Orthorhombic Hf3Zr2TiSn2 from first principles

This crystal was modelled from Ti3Sn (Pm-3m) by replacing 83.3% of the Ti by Zr in an ordered pattern, then replacing 60% of the Zr by Hf in an ordered pattern.

How was it computed?
We optimised the atoms and lattice with plane-wave r2SCAN, keeping the symmetry. For comparison we relaxed it with the hybrid HSE06 and PBEsol.

Computing times, on virtual CPUs of a shared AMD EPYC server
Method | k-points | One run
r2SCAN | 8×8×8 | 2.1 min on 1 CPU
PBEsol | 8×8×8 | 84 s on 1 CPU
r2SCAN+SOC | 8×8×8 | 2.3 min on 4 CPUs
HSE06 | 7×7×7 | 68 s on 12 CPUs
HISS | 7×7×7 | 80 s on 12 CPUs
One run is the wall time to compute the 8-atom cell from scratch, at fixed geometry with those k-points, plus any analysis of its bands, orbitals and charges, which differs between methods.

HSE06 tends to make a metal's bands too wide and its moments too large, so a GGA is often nearer to measurement. The density of states is a broadened average over interpolated bands, and can be 20% or more from the value at the Fermi level itself.

What does the calculation predict?
Property | Method and value
Formation energy (eV/atom) | r2SCAN gives −0.300, HSE06 gives −0.286, PBEsol gives −0.330
Volume per atom (Å³) | r2SCAN gives 21.23, HSE06 gives 21.31, PBEsol gives 20.57
Bulk modulus (GPa) | PBEsol gives 115
Density of states within 0.4 eV of E_F (states/eV per atom) | r2SCAN gives 1.06, HSE06 gives 0.79, PBEsol gives 1.16
Shear modulus (GPa) | PBEsol gives 41
Debye temperature from elasticity (K) | PBEsol gives 246

It has no band gap in r2SCAN, and the states at the Fermi level are mainly Hf d, Zr d and Ti d. It has none in HSE06 or HISS either.

What is known of its stability?
At 0 K, r2SCAN finds no imaginary vibration at the zone centre.

Where are the atoms?
data_Hf3Zr2TiSn2
_symmetry_space_group_name_H-M 'Fmmm'
_symmetry_Int_Tables_number 69
_cell_length_a 8.714
_cell_length_b 8.821
_cell_length_c 8.838
_cell_angle_alpha 90
_cell_angle_beta 90
_cell_angle_gamma 90
loop_
_atom_site_label
_atom_site_fract_x
_atom_site_fract_y
_atom_site_fract_z
Hf1 0 0.25 0.25
Zr1 0.25 0.25 0
Ti1 0 0 0.5
Hf2 0 0 0
Sn1 0.25 0 0.25